Relaxed structures: InTe

In a sheet of InTe, a fraction x of the Te atoms was replaced by S. Every composition used one cell of 8 atoms with 4 of these sites, and the atoms and the in-plane lattice relaxed.

A sheet of In4Te3S, relaxed in PBE (GPAW):
8
Lattice="-7.3439 0 0 0 -4.2569 0 0 0 18.4692" pbc="T T F"
Te -6.115 -2.128 6.348
S -2.438 0 6.757
In -1.292 -2.128 7.775
In -4.809 0 7.767
In -1.254 -2.128 10.594
In -4.887 0 10.576
Te -6.127 -2.128 12.006
Te -2.453 0 12.054

A sheet of In4TeS3, relaxed in PBE (GPAW):
8
Lattice="-6.9331 0 0 0 -4.0287 0 0 0 18.2075" pbc="T T F"
S -5.779 -2.014 6.521
S -2.312 0 6.519
In -1.162 -2.014 7.641
In -4.627 0 7.637
In -1.188 -2.014 10.459
In -4.585 0 10.453
S -2.308 0 11.567
Te -5.77 -2.014 12.033
